Relaxed structures: TiSi2C3

Biaxial strain was applied to TiSi2C3 in the (001) plane. Positive strain is tensile. Indices refer to the conventional cell of the ordered crystal (I-4m2). The atoms and the rest of the lattice relaxed, so that the only stress is the imposed one.

TiSi2C3 (I-4m2), +2% biaxial strain in the (001) plane, relaxed in PBEsol (Quantum ESPRESSO):
{"group": "I-4m2", "cell": {"a": 3.207, "c": 13.343}, "sites": [["C", "2a", 0, 0, 0], ["C", "4e", 0, 0, 0.3423], ["Si", "4f", 0, 0.5, 0.5805], ["Ti", "2c", 0, 0.5, 0.25]]}

TiSi2C3 (I-4m2), +3% biaxial strain in the (001) plane, relaxed in PBEsol (Quantum ESPRESSO):
{"group": "I-4m2", "cell": {"a": 3.238, "c": 13.216}, "sites": [["C", "2a", 0, 0, 0], ["C", "4e", 0, 0, 0.3422], ["Si", "4f", 0, 0.5, 0.5807], ["Ti", "2c", 0, 0.5, 0.25]]}

TiSi2C3 (I-4m2), +3% biaxial strain in the (001) plane, relaxed in PBE (GPAW):
{"group": "I-4m2", "cell": {"a": 3.264, "c": 13.34}, "sites": [["C", "2a", 0, 0, 0], ["C", "4e", 0, 0, 0.3423], ["Si", "4f", 0, 0.5, 0.5806], ["Ti", "2c", 0, 0.5, 0.25]]}

TiSi2C3 (I-4m2), +3% biaxial strain in the (001) plane, other dimensions held, relaxed in PBEsol (Quantum ESPRESSO):
{"group": "I-4m2", "cell": {"a": 3.238, "c": 13.584}, "sites": [["C", "2a", 0, 0, 0], ["C", "4e", 0, 0, 0.3421], ["Si", "4f", 0, 0.5, 0.5805], ["Ti", "2c", 0, 0.5, 0.25]]}

TiSi2C3 (I-4m2), +3% biaxial strain in the (001) plane, other dimensions held, relaxed in PBE (GPAW):
{"group": "I-4m2", "cell": {"a": 3.264, "c": 13.692}, "sites": [["C", "2a", 0, 0, 0], ["C", "4e", 0, 0, 0.3423], ["Si", "4f", 0, 0.5, 0.5804], ["Ti", "2c", 0, 0.5, 0.25]]}
